Relaxed structures: W2Si3C5

A uniaxial stress strained W2Si3C5 along [010]. Positive strain is tensile. Indices refer to the conventional cell of the ordered crystal (Imm2). The atoms and the rest of the lattice relaxed, so that the only stress is the imposed one.

W2Si3C5 (Imm2), relaxed in PBEsol (GPAW):
{"group": "Imm2", "cell": {"a": 3.129, "b": 15.433, "c": 4.727}, "sites": [["C", "2a", 0, 0, 0.0563], ["C", "4d", 0, 0.2003, 0.0046], ["C", "4d", 0, 0.3914, 0.9813], ["Si", "2b", 0, 0.5, 0.7795], ["Si", "4d", 0, 0.2939, 0.7342], ["W", "4d", 0, 0.0896, 0.737]]}

W2Si3C5 (Imm2), relaxed in LDA (VASP):
{"group": "Imm2", "cell": {"a": 3.089, "b": 15.314, "c": 4.756}, "sites": [["C", "2a", 0, 0, 0.9476], ["C", "4d", 0, 0.2013, 0.9933], ["C", "4d", 0, 0.3931, 0.023], ["Si", "2b", 0, 0.5, 0.2279], ["Si", "4d", 0, 0.2947, 0.2633], ["W", "4d", 0, 0.0915, 0.2577]]}

W2Si3C5 (Imm2), -3% uniaxial strain along [010], relaxed in r2SCAN (VASP):
{"group": "Imm2", "cell": {"a": 3.165, "b": 15.024, "c": 4.782}, "sites": [["C", "2a", 0, 0, 0.9414], ["C", "4d", 0, 0.2004, 0.9887], ["C", "4d", 0, 0.393, 0.0202], ["Si", "2b", 0, 0.5, 0.2272], ["Si", "4d", 0, 0.2939, 0.2626], ["W", "4d", 0, 0.0885, 0.2692]]}

W2Si3C5 (Imm2), -3% uniaxial strain along [010], relaxed in PBEsol (GPAW):
{"group": "Imm2", "cell": {"a": 3.122, "b": 14.97, "c": 4.814}, "sites": [["C", "2a", 0, 0, 0.9476], ["C", "4d", 0, 0.2003, 0.9901], ["C", "4d", 0, 0.3931, 0.0202], ["Si", "2b", 0, 0.5, 0.231], ["Si", "4d", 0, 0.2943, 0.2633], ["W", "4d", 0, 0.0911, 0.262]]}

W2Si3C5 (Imm2), -1.5% uniaxial strain along [010], relaxed in r2SCAN (VASP):
{"group": "Imm2", "cell": {"a": 3.165, "b": 15.256, "c": 4.743}, "sites": [["C", "2a", 0, 0, 0.9402], ["C", "4d", 0, 0.2005, 0.991], ["C", "4d", 0, 0.3923, 0.0198], ["Si", "2b", 0, 0.5, 0.2222], ["Si", "4d", 0, 0.2938, 0.2638], ["W", "4d", 0, 0.088, 0.2692]]}

W2Si3C5 (Imm2), -1.5% uniaxial strain along [010], relaxed in PBEsol (GPAW):
{"group": "Imm2", "cell": {"a": 3.125, "b": 15.201, "c": 4.772}, "sites": [["C", "2a", 0, 0, 0.0542], ["C", "4d", 0, 0.2003, 0.0074], ["C", "4d", 0, 0.3923, 0.9805], ["Si", "2b", 0, 0.5, 0.7738], ["Si", "4d", 0, 0.2941, 0.7357], ["W", "4d", 0, 0.0903, 0.7375]]}

W2Si3C5 (Imm2), +1.5% uniaxial strain along [010], relaxed in r2SCAN (VASP):
{"group": "Imm2", "cell": {"a": 3.163, "b": 15.721, "c": 4.664}, "sites": [["C", "2a", 0, 0, 0.9372], ["C", "4d", 0, 0.2007, 0.9963], ["C", "4d", 0, 0.3905, 0.0187], ["Si", "2b", 0, 0.5, 0.2105], ["Si", "4d", 0, 0.2934, 0.2668], ["W", "4d", 0, 0.087, 0.2694]]}

W2Si3C5 (Imm2), +1.5% uniaxial strain along [010], relaxed in PBEsol (GPAW):
{"group": "Imm2", "cell": {"a": 3.134, "b": 15.664, "c": 4.68}, "sites": [["C", "2b", 0, 0.5, 0.9408], ["C", "4d", 0, 0.1097, 0.0177], ["C", "4d", 0, 0.2998, 0.9984], ["Si", "2a", 0, 0, 0.2136], ["Si", "4d", 0, 0.2064, 0.2676], ["W", "4d", 0, 0.4113, 0.2641]]}

W2Si3C5 (Imm2), +3% uniaxial strain along [010], relaxed in r2SCAN (VASP) (doubtful: the cells may differ in a second way, such as a distortion that only some of them made, so their differences needn't come from the stated change):
{"group": "Imm2", "cell": {"a": 3.045, "b": 15.953, "c": 4.693}, "sites": [["C", "2a", 0, 0, 0.999], ["C", "4d", 0, 0.2108, 0.98], ["C", "4d", 0, 0.401, 0.0396], ["Si", "2b", 0, 0.5, 0.2624], ["Si", "4d", 0, 0.3004, 0.2479], ["W", "4d", 0, 0.1051, 0.2268]]}

W2Si3C5 (Imm2), +3% uniaxial strain along [010], relaxed in PBEsol (GPAW) (doubtful: the cells may differ in a second way, such as a distortion that only some of them made, so their differences needn't come from the stated change):
{"group": "Imm2", "cell": {"a": 3.076, "b": 15.896, "c": 4.674}, "sites": [["C", "2a", 0, 0, 0.0126], ["C", "4d", 0, 0.208, 0.013], ["C", "4d", 0, 0.3993, 0.9705], ["Si", "2b", 0, 0.5, 0.7472], ["Si", "4d", 0, 0.2994, 0.7468], ["W", "4d", 0, 0.1025, 0.7649]]}

W2Si3C5 (Imm2), +3% uniaxial strain along [010], relaxed in LDA (VASP) (doubtful: the cells may differ in a second way, such as a distortion that only some of them made, so their differences needn't come from the stated change):
{"group": "Imm2", "cell": {"a": 3.044, "b": 15.781, "c": 4.67}, "sites": [["C", "2a", 0, 0, 0.0036], ["C", "4d", 0, 0.2095, 0.0189], ["C", "4d", 0, 0.4006, 0.9653], ["Si", "2b", 0, 0.5, 0.7408], ["Si", "4d", 0, 0.2998, 0.7514], ["W", "4d", 0, 0.1045, 0.7673]]}

W2Si3C5 (Imm2), +3% uniaxial strain along [010], other dimensions held, relaxed in r2SCAN (VASP):
{"group": "Imm2", "cell": {"a": 3.164, "b": 15.953, "c": 4.704}, "sites": [["C", "2b", 0, 0.5, 0.06], ["C", "4d", 0, 0.1091, 0.9815], ["C", "4d", 0, 0.2992, 0.0035], ["Si", "2a", 0, 0, 0.7884], ["Si", "4d", 0, 0.2064, 0.7344], ["W", "4d", 0, 0.4131, 0.7314]]}

W2Si3C5 (Imm2), +3% uniaxial strain along [010], other dimensions held, relaxed in PBEsol (GPAW):
{"group": "Imm2", "cell": {"a": 3.129, "b": 15.896, "c": 4.726}, "sites": [["C", "2a", 0, 0, 0.947], ["C", "4d", 0, 0.2007, 0.9984], ["C", "4d", 0, 0.3915, 0.0184], ["Si", "2b", 0, 0.5, 0.2177], ["Si", "4d", 0, 0.2943, 0.2654], ["W", "4d", 0, 0.0899, 0.2605]]}
